Relaxed structures: La3FeAl2O9

Biaxial strain was applied to La3FeAl2O9 in the (001) plane. Positive strain is tensile. The atoms and the rest of the lattice relaxed, so that the only stress is the imposed one.

La3FeAl2O9 (Cmmm), +1.5% biaxial strain in the (001) plane, spin-polarized, relaxed in PBEsol (GPAW):
{"group": "Cmmm", "cell": {"a": 5.441, "b": 16.329, "c": 3.764}, "sites": [["Al", "4i", 0, 0.169, 0], ["Fe", "2b", 0, 0.5, 0], ["La", "2d", 0, 0, 0.5], ["La", "4j", 0, 0.3326, 0.5], ["O", "2c", 0, 0.5, 0.5], ["O", "4e", 0.25, 0.25, 0], ["O", "4j", 0, 0.1699, 0.5], ["O", "8p", 0.2422, 0.0862, 0]]}

La3FeAl2O9 (Cmmm), +3% biaxial strain in the (001) plane, spin-polarized, relaxed in PBEsol (GPAW):
{"group": "Cmmm", "cell": {"a": 5.522, "b": 16.57, "c": 3.724}, "sites": [["Al", "4i", 0, 0.1688, 0], ["Fe", "2b", 0, 0.5, 0], ["La", "2d", 0, 0, 0.5], ["La", "4j", 0, 0.3322, 0.5], ["O", "2c", 0, 0.5, 0.5], ["O", "4e", 0.25, 0.25, 0], ["O", "4j", 0, 0.1702, 0.5], ["O", "8p", 0.2422, 0.0861, 0]]}

La3FeAl2O9 (Cmmm), +4.5% biaxial strain in the (001) plane, other dimensions held, spin-polarized, relaxed in PBEsol (GPAW):
{"group": "Cmmm", "cell": {"a": 5.602, "b": 16.811, "c": 3.763}, "sites": [["Al", "4i", 0, 0.1686, 0], ["Fe", "2b", 0, 0.5, 0], ["La", "2d", 0, 0, 0.5], ["La", "4j", 0, 0.3313, 0.5], ["O", "2c", 0, 0.5, 0.5], ["O", "4e", 0.25, 0.25, 0], ["O", "4j", 0, 0.171, 0.5], ["O", "8p", 0.2417, 0.0862, 0]]}
